Relaxed structures: InAlN2

In InAlN2, one N atom in 18 (site 6 of 6) was replaced by C, P or S. All runs used one cell of 36 atoms, in which the atoms and the lattice relaxed.

C substituting for N (site 6 of 6) in InAlN2 (Cm), 1 in 18, spin-polarized, relaxed in r2SCAN (VASP):
36
Lattice="-6.125 -4.9291 0.0471 6.125 -4.9291 -0.0471 -2.0347 0 7.7167" pbc="T T T"
In 3.248 -6.572 0.318
In -2.824 -4.911 0.347
In 3.301 -3.304 0.299
Al 0.496 -1.643 0.72
Al 0.432 -8.226 0.765
Al 0.432 -4.918 0.765
N 1.274 -6.572 1.296
N -4.767 -4.92 1.326
N 1.358 -3.295 1.279
N -1.193 -8.253 1.728
N -1.193 -4.892 1.728
C -1.2 -1.643 1.679
In -1.437 -6.572 3.023
In 4.67 -4.951 3.043
In -1.455 -3.264 3.09
In 1.724 -6.572 3.472
In -4.4 -4.933 3.511
In 1.725 -3.282 3.464
N 2.878 -4.923 4.141
N -3.22 -6.572 4.162
N -3.247 -3.292 4.188
N -0.084 -6.572 4.668
N -6.179 -4.924 4.735
N -0.054 -3.292 4.688
Al -0.158 -8.211 5.645
Al -0.158 -4.933 5.645
Al -0.135 -1.643 5.643
Al -2.881 -6.572 6.028
Al 3.231 -4.939 5.993
Al -2.894 -3.276 6.04
N -1.875 -1.643 6.539
N -1.909 -8.22 6.574
N -1.909 -4.925 6.574
N -4.672 -6.572 6.75
N 1.428 -4.939 6.682
N -4.697 -3.276 6.729

C substituting for N (site 6 of 6) in InAlN2 (Cm), 1 in 18, spin-polarized, relaxed in PBE (VASP):
36
Lattice="-6.1739 -4.9739 0.0511 6.1739 -4.9739 -0.0511 -2.0556 0 7.7754" pbc="T T T"
In 3.285 -6.632 0.324
In 3.325 -3.333 0.299
In -2.849 -4.957 0.35
Al 0.49 -1.658 0.732
Al 0.438 -8.298 0.77
Al 0.438 -4.966 0.77
N 1.288 -6.632 1.303
N -4.809 -4.964 1.336
N 1.365 -3.326 1.285
N -1.201 -8.316 1.738
N -1.201 -4.947 1.738
C -1.209 -1.658 1.703
In -1.453 -6.632 3.052
In 4.705 -4.998 3.05
In -1.469 -3.292 3.101
In 1.74 -6.632 3.499
In -4.441 -4.977 3.542
In 1.733 -3.313 3.491
N -3.251 -6.632 4.197
N 2.902 -4.965 4.17
N -3.272 -3.325 4.221
N -0.085 -6.632 4.706
N -0.062 -3.323 4.725
N -6.236 -4.967 4.776
Al -0.163 -8.285 5.687
Al -0.163 -4.978 5.687
Al -0.145 -1.658 5.684
Al 3.258 -4.983 6.036
Al -2.907 -6.632 6.077
Al -2.916 -3.307 6.087
N -1.927 -8.293 6.623
N -1.927 -4.971 6.623
N -1.896 -1.658 6.59
N 1.437 -4.984 6.731
N -4.715 -6.632 6.799
N -4.736 -3.306 6.782

P substituting for N (site 6 of 6) in InAlN2 (Cm), 1 in 18, relaxed in r2SCAN (VASP):
36
Lattice="-6.162 -5.0015 0.0813 6.162 -5.0015 -0.0813 -2.0896 0 7.7752" pbc="T T T"
In 3.102 -6.669 0.192
In 3.381 -3.363 0.27
In -2.781 -4.972 0.352
Al 0.707 -1.667 0.614
Al 0.432 -8.345 0.775
Al 0.432 -4.992 0.775
N 1.422 -3.361 1.24
N 1.253 -6.669 1.297
N -4.74 -4.975 1.321
N -1.176 -8.312 1.753
N -1.176 -5.025 1.753
P -1.218 -1.667 1.779
In -1.464 -6.669 3.053
In 4.613 -4.821 3.134
In -1.549 -3.515 3.215
In 1.731 -6.669 3.488
In -4.491 -5.025 3.544
In 1.671 -3.311 3.463
N -3.278 -6.669 4.192
N 2.806 -4.963 4.18
N -3.356 -3.373 4.262
N -0.102 -6.669 4.713
N -0.08 -3.355 4.739
N -6.242 -4.981 4.821
Al -0.164 -1.667 5.643
Al -0.18 -8.338 5.681
Al -0.18 -4.999 5.681
Al 3.205 -5.008 6.022
Al -2.942 -6.669 6.072
Al -2.957 -3.328 6.103
N -1.903 -1.667 6.549
N -1.958 -8.339 6.624
N -1.958 -4.999 6.624
N 1.405 -5.007 6.712
N -4.743 -6.669 6.812
N -4.757 -3.329 6.793

P substituting for N (site 6 of 6) in InAlN2 (Cm), 1 in 18, relaxed in PBE (VASP):
36
Lattice="-6.2155 -5.0434 0.0812 6.2155 -5.0434 -0.0812 -2.1068 0 7.8345" pbc="T T T"
In 3.128 -6.725 0.193
In 3.407 -3.392 0.275
In -2.809 -5.014 0.356
Al 0.716 -1.681 0.617
Al 0.434 -8.415 0.78
Al 0.434 -5.034 0.78
N 1.429 -3.388 1.249
N 1.261 -6.725 1.305
N -4.786 -5.017 1.331
N -1.188 -8.383 1.766
N -1.188 -5.066 1.766
P -1.226 -1.681 1.785
In -1.476 -6.725 3.076
In 4.656 -4.867 3.156
In -1.56 -3.539 3.238
In 1.748 -6.725 3.516
In 1.689 -3.338 3.492
In -4.526 -5.067 3.573
N -3.305 -6.725 4.226
N 2.833 -5.005 4.213
N -3.383 -3.4 4.294
N -0.101 -6.725 4.751
N -0.08 -3.383 4.777
N -6.295 -5.023 4.858
Al -0.181 -8.408 5.725
Al -0.181 -5.041 5.725
Al -0.165 -1.681 5.686
Al -2.965 -6.725 6.121
Al 3.235 -5.049 6.07
Al -2.98 -3.356 6.151
N -1.918 -1.681 6.597
N -1.974 -8.409 6.673
N -1.974 -5.04 6.673
N 1.418 -5.048 6.762
N -4.797 -3.358 6.843
N -4.784 -6.725 6.863

S substituting for N (site 6 of 6) in InAlN2 (Cm), 1 in 18, relaxed in r2SCAN (VASP):
36
Lattice="-6.1802 -4.995 0.073 6.1802 -4.995 -0.073 -2.0849 0 7.7919" pbc="T T T"
In 3.06 -6.66 0.138
In 3.364 -3.338 0.283
In -2.816 -4.987 0.355
Al 0.716 -1.665 0.617
Al 0.433 -8.342 0.77
Al 0.433 -4.978 0.77
N 1.266 -6.66 1.296
N -4.794 -4.984 1.325
N 1.386 -3.341 1.252
N -1.183 -8.323 1.736
N -1.183 -4.998 1.736
S -1.243 -1.665 1.764
In -1.454 -6.66 3.049
In 4.648 -4.761 3.171
In -1.532 -3.564 3.244
In 1.718 -6.66 3.505
In 1.709 -3.307 3.483
In -4.472 -5.018 3.556
N -3.258 -6.66 4.206
N 2.846 -4.981 4.191
N -3.335 -3.344 4.264
N -0.101 -6.66 4.741
N -0.071 -3.335 4.746
N -6.252 -4.99 4.819
Al -0.174 -8.334 5.697
Al -0.174 -4.986 5.697
Al -0.153 -1.665 5.671
Al 3.232 -4.998 6.043
Al -2.929 -6.66 6.084
Al -2.948 -3.327 6.116
N -1.946 -8.333 6.637
N -1.946 -4.987 6.637
N -1.912 -1.665 6.591
N 1.429 -4.988 6.735
N -4.74 -6.66 6.807
N -4.752 -3.337 6.808

S substituting for N (site 6 of 6) in InAlN2 (Cm), 1 in 18, relaxed in PBE (VASP):
36
Lattice="-6.2331 -5.0389 0.073 6.2331 -5.0389 -0.073 -2.1021 0 7.8508" pbc="T T T"
In 3.085 -6.718 0.138
In 3.39 -3.368 0.286
In -2.844 -5.03 0.359
Al 0.724 -1.68 0.62
Al 0.436 -8.415 0.775
Al 0.436 -5.021 0.775
N 1.273 -6.718 1.304
N -4.838 -5.028 1.335
N 1.395 -3.37 1.262
N -1.195 -8.395 1.749
N -1.195 -5.042 1.749
S -1.252 -1.68 1.773
In -1.466 -6.718 3.074
In 4.69 -4.806 3.195
In -1.543 -3.592 3.268
In 1.736 -6.718 3.533
In 1.725 -3.336 3.512
In -4.508 -5.062 3.585
N -3.286 -6.718 4.239
N 2.872 -5.024 4.223
N -3.361 -3.374 4.296
N -0.1 -6.718 4.778
N -0.071 -3.364 4.783
N -6.304 -5.034 4.856
Al -0.176 -8.407 5.74
Al -0.176 -5.03 5.74
Al -0.155 -1.68 5.715
Al -2.952 -6.718 6.131
Al 3.262 -5.041 6.09
Al -2.971 -3.357 6.163
N -1.928 -1.68 6.639
N -1.962 -8.406 6.686
N -1.962 -5.031 6.686
N 1.442 -5.032 6.784
N -4.78 -6.718 6.859
N -4.791 -3.367 6.857
